Relaxed structures: B6P5As

One point defect at a time was put into B6P5As: P vacancy (site 4 of 5); As-on-P antisite (site 5 of 5). The perfect cell has 36 atoms. Its lattice was held, and the atoms relaxed.

B6P5As (Cm), relaxed in PBEsol (VASP):
{"group": "Cm", "cell": {"a": 10.7, "b": 3.227, "c": 9.129, "beta": 115.24}, "sites": [["As", "2a", 0.3338, 0.5, 0.5422], ["B", "2a", 0.0071, 0, 0.4985], ["B", "2a", 0.1617, 0.5, 0.3245], ["B", "2a", 0.1653, 0.5, 0.8343], ["B", "2a", 0.3324, 0, 0.166], ["B", "2a", 0.3343, 0, 0.6767], ["B", "2a", 0.4994, 0.5, 0.0002], ["P", "2a", 0.0004, 0.5, 0.878], ["P", "2a", 0.0007, 0.5, 0.3723], ["P", "2a", 0.1651, 0, 0.2049], ["P", "2a", 0.1671, 0, 0.7108], ["P", "2a", 0.3328, 0.5, 0.0416]]}

A neutral P vacancy (site 4 of 5) in B6P5As (Cm), 36-atom cell, spin-polarized, relaxed in r2SCAN (VASP):
35
Lattice="5.3627 -4.8512 -0.0005 -5.3627 -4.8512 0.0005 3.901 0 -8.2772" pbc="T T T"
B 9.259 -4.851 -8.277
P 3.403 -8.094 -7.258
P 3.454 -4.851 -7.261
P 3.403 -1.608 -7.258
B 1.502 -7.937 -6.997
B 1.502 -1.766 -6.997
B 1.486 -4.851 -6.899
P 0.974 -6.476 -5.877
P 0.974 -3.226 -5.877
B 4.409 -8.089 -5.6
B 4.362 -4.851 -5.58
B 4.409 -1.614 -5.6
As 3.928 -6.465 -4.496
As -1.497 -4.851 -4.506
As 3.928 -3.237 -4.496
B 1.879 -6.472 -4.129
B 1.879 -3.231 -4.129
B -3.443 -4.851 -3.974
P 1.436 -8.086 -3.086
P 1.449 -4.851 -3.088
P 1.436 -1.617 -3.086
B -0.47 -8.083 -2.684
B -0.469 -4.851 -2.695
B -0.47 -1.62 -2.684
P -0.976 -6.466 -1.697
P 4.391 -4.851 -1.698
P -0.976 -3.236 -1.697
B -2.923 -6.469 -1.37
B 2.449 -4.851 -1.373
B -2.923 -3.233 -1.37
P 1.951 -6.459 -0.335
P -3.413 -4.851 -0.338
P 1.951 -3.244 -0.335
B 0.009 -6.469 -0.004
B 0.009 -3.234 -0.004

A neutral P vacancy (site 4 of 5) in B6P5As (Cm), 36-atom cell, spin-polarized, relaxed in PBEsol (VASP):
35
Lattice="5.3502 -4.8398 -0.0005 -5.3502 -4.8398 0.0005 3.8918 0 -8.2579" pbc="T T T"
B 9.239 -4.84 -8.257
P 3.392 -8.077 -7.241
P 3.454 -4.84 -7.243
P 3.392 -1.602 -7.241
B 1.491 -7.933 -6.97
B 1.491 -1.747 -6.97
B 1.489 -4.84 -6.883
P 0.973 -6.462 -5.863
P 0.973 -3.217 -5.863
B 4.401 -8.072 -5.589
B 4.385 -4.84 -5.571
B 4.401 -1.608 -5.589
As 3.924 -6.449 -4.487
As -1.499 -4.84 -4.496
As 3.924 -3.231 -4.487
B 1.875 -6.454 -4.12
B 1.875 -3.226 -4.12
B -3.456 -4.84 -3.99
P 1.43 -8.066 -3.083
P 1.446 -4.84 -3.08
P 1.43 -1.614 -3.083
B -0.47 -8.062 -2.674
B -0.47 -4.84 -2.688
B -0.47 -1.618 -2.674
P -0.976 -6.45 -1.691
P 4.382 -4.84 -1.693
P -0.976 -3.229 -1.691
B -2.916 -6.452 -1.366
B 2.442 -4.84 -1.369
B -2.916 -3.228 -1.366
P 1.945 -6.441 -0.333
P -3.404 -4.84 -0.336
P 1.945 -3.238 -0.333
B 0.007 -6.454 -0.004
B 0.007 -3.225 -0.004

A neutral As-on-P antisite (site 5 of 5) in B6P5As (Cm), 36-atom cell, relaxed in r2SCAN (VASP):
36
Lattice="5.3627 -4.8512 -0.0005 -5.3627 -4.8512 0.0005 3.901 0 -8.2772" pbc="T T T"
B 3.9 -6.475 -8.274
B 3.9 -3.227 -8.274
B -1.419 -4.851 -8.218
P 3.421 -8.086 -7.254
P 3.425 -4.851 -7.262
P 3.421 -1.616 -7.254
B 1.48 -8.089 -6.904
B 1.492 -4.851 -6.901
B 1.48 -1.614 -6.904
P 0.982 -6.468 -5.882
P 6.343 -4.851 -5.883
P 0.982 -3.235 -5.882
B 4.417 -8.085 -5.598
B 4.424 -4.851 -5.599
B 4.417 -1.618 -5.598
As 3.905 -6.472 -4.499
As -1.47 -4.851 -4.49
As 3.905 -3.23 -4.499
B 1.881 -6.464 -4.13
B 7.23 -4.851 -4.129
B 1.881 -3.238 -4.13
P 1.454 -8.075 -3.091
P 1.428 -4.851 -3.086
P 1.454 -1.627 -3.091
B -0.449 -8.026 -2.725
B -0.48 -4.851 -2.691
B -0.449 -1.676 -2.725
P -0.972 -6.458 -1.699
As 4.39 -4.851 -1.699
P -0.972 -3.244 -1.699
B -2.919 -6.471 -1.374
B 2.37 -4.851 -1.362
B -2.919 -3.232 -1.374
P 1.94 -6.472 -0.339
P -3.395 -4.851 -0.335
P 1.94 -3.23 -0.339

A neutral As-on-P antisite (site 5 of 5) in B6P5As (Cm), 36-atom cell, relaxed in PBEsol (VASP):
36
Lattice="5.3502 -4.8398 -0.0005 -5.3502 -4.8398 0.0005 3.8918 0 -8.2579" pbc="T T T"
B 3.891 -6.46 -8.255
B 3.891 -3.22 -8.255
B -1.414 -4.84 -8.198
P 3.412 -8.067 -7.238
P 3.417 -4.84 -7.247
P 3.412 -1.613 -7.238
B 1.477 -8.07 -6.889
B 1.489 -4.84 -6.886
B 1.477 -1.61 -6.889
P 0.981 -6.453 -5.87
P 6.33 -4.84 -5.87
P 0.981 -3.227 -5.87
B 4.408 -8.066 -5.588
B 4.415 -4.84 -5.588
B 4.408 -1.614 -5.588
As 3.895 -6.457 -4.489
As -1.467 -4.84 -4.479
As 3.895 -3.223 -4.489
B 1.875 -6.448 -4.12
B 7.211 -4.84 -4.118
B 1.875 -3.231 -4.12
P 1.452 -8.056 -3.083
P 1.424 -4.84 -3.079
P 1.452 -1.623 -3.083
B -0.447 -8.006 -2.718
B -0.479 -4.84 -2.683
B -0.447 -1.674 -2.718
P -0.97 -6.443 -1.694
As 4.379 -4.84 -1.694
P -0.97 -3.237 -1.694
B -2.913 -6.456 -1.37
B 2.362 -4.84 -1.358
B -2.913 -3.224 -1.37
P 1.935 -6.458 -0.338
P -3.386 -4.84 -0.334
P 1.935 -3.222 -0.338
